Mn5Fe (P-62m)

This crystal was modelled from Mn5Co (P-62m) by replacing Co by Fe.

How was it computed?
Our DFT code relaxed the cell in r2SCAN, with our DFT code's soft PAW datasets, plane waves to 500 eV, Gaussian smearing of 0.1 eV. A copy was also relaxed with the hybrid HSE06 (our DFT code) and PBEsol (our DFT code).

Computing times, on virtual CPUs of a shared Intel Xeon server
Method | k-points | One run
r2SCAN (our DFT code) | 10×10×9 | 75 s on 1 CPU
PBEsol (our DFT code) | 10×10×9 | 43 s on 1 CPU
LAK (VASP) | 10×10×9 | not given
OFR2 (VASP) | 10×10×9 | not given
HSE06 (our DFT code) | 8×8×7 | 54 s on 4 CPUs
RPA@r2SCAN (VASP) | n/a | not given
One run is the wall time to compute the 6-atom cell from scratch, at fixed geometry with those k-points, plus any analysis of its bands, orbitals and charges, which differs between methods. The RPA's time for a cell covers about twenty starts of its program, on the primitive cell and several k-meshes, which count as one run.

The properties listed below are for a state with no moment on Fe or Mn. The formation energy's elemental references include antiferromagnetic fcc Mn. HSE06 tends to make a metal's bands too wide and its moments too large, so a GGA is often nearer to measurement. The density of states is a broadened average over interpolated bands, and can be 20% or more from the value at the Fermi level itself. A review of the runs doubts the formation energy from r2SCAN (our DFT code), as a missing or small moment may come from starting with too little spin, or none.

Where are the atoms?
The crystal is hexagonal (P-62m). Its primitive cell in POSCAR format:
Mn5Fe
1.0
4.2554 0 0
-2.1277 3.6853 0
0 0 3.9425
Mn Fe
5 1
Direct
0.3333 0.6667 0
0.6667 0.3333 0
0.3317 0 0.5
0.6683 0.6683 0.5
0 0.3317 0.5
0 0 0

What does the calculation predict?
Property | r2SCAN | HSE06 | PBEsol
Formation energy (eV/atom) | 0.511 | n/a | −0.049
Volume per atom (Å³) | 10.30 | 10.01 | 10.22
Bulk modulus (GPa) | n/a | 343 | 314
Density of states at E_F (states/eV per atom) | 1.19 | 0.77 | 1.23
Shear modulus (GPa) | n/a | n/a | 151
Debye temperature from elasticity (K) | n/a | n/a | 629

It has no band gap in r2SCAN, and the states at the Fermi level are mainly Mn d. It has none in HSE06 either. The machine-learned potential MACE-MPA-0 disagrees on the shear modulus, giving 81 GPa.

What is known of its stability?
At 0 K, r2SCAN finds it unstable, with imaginary vibration at the zone centre (down to 128i cm⁻¹), though PBEsol finds no imaginary vibration at the zone centre. In r2SCAN it is unstable against its elements. The RPA's numerical error is about 5 meV per atom in a crystal with a clear gap and 15 in one without, or at times three times that, so it doesn't resolve smaller differences. Its formation energies count from magnetic elements whose own energies can be 0.1 to 0.2 eV per atom off. In RPA@r2SCAN (VASP), at the r2SCAN geometry, this crystal's formation energy from the elements is 0.040 eV/atom.